Relaxed structures: CaCo2O4

In CaCo2O4, a fraction x of the Ca atoms was replaced by Mg. Every composition used one cell of 14 atoms with 2 of these sites, and the atoms and the lattice relaxed.

CaCo2O4 (Cmcm), relaxed in r2SCAN+rVV10:
{"group": "Cmcm", "cell": {"a": 2.908, "b": 9.382, "c": 9.589}, "sites": [["Ca", "4c", 0, 0.3896, 0.25], ["Co", "8f", 0, 0.1386, 0.0683], ["O", "4b", 0, 0.5, 0], ["O", "4c", 0, 0.0629, 0.25], ["O", "8f", 0, 0.2373, 0.6044]]}

CaMgCo4O8 (Amm2), relaxed in r2SCAN+rVV10:
{"group": "Amm2", "cell": {"a": 9.482, "b": 2.849, "c": 9.226}, "sites": [["Ca", "2a", 0, 0, 0.6129], ["Co", "4c", 0.187, 0, 0.8628], ["Co", "4c", 0.3249, 0, 0.1365], ["Mg", "2b", 0.5, 0, 0.3928], ["O", "2a", 0, 0, 0.9349], ["O", "2b", 0.5, 0, 0.0423], ["O", "4c", 0.1517, 0, 0.2371], ["O", "4c", 0.2541, 0, 0.5029], ["O", "4c", 0.3658, 0, 0.7692]]}

MgCo2O4 (Cmcm), relaxed in LDA:
{"group": "Cmcm", "cell": {"a": 2.774, "b": 9.029, "c": 9.161}, "sites": [["Co", "8f", 0, 0.1361, 0.0709], ["Mg", "4c", 0, 0.3898, 0.25], ["O", "4b", 0, 0.5, 0], ["O", "4c", 0, 0.0435, 0.25], ["O", "8f", 0, 0.2316, 0.6102]]}

MgCo2O4 (Cmcm), relaxed in r2SCAN+rVV10:
{"group": "Cmcm", "cell": {"a": 2.791, "b": 9.116, "c": 9.304}, "sites": [["Co", "8f", 0, 0.1355, 0.5701], ["Mg", "4c", 0, 0.3902, 0.75], ["O", "4b", 0, 0.5, 0], ["O", "4c", 0, 0.0432, 0.75], ["O", "8f", 0, 0.2313, 0.1113]]}
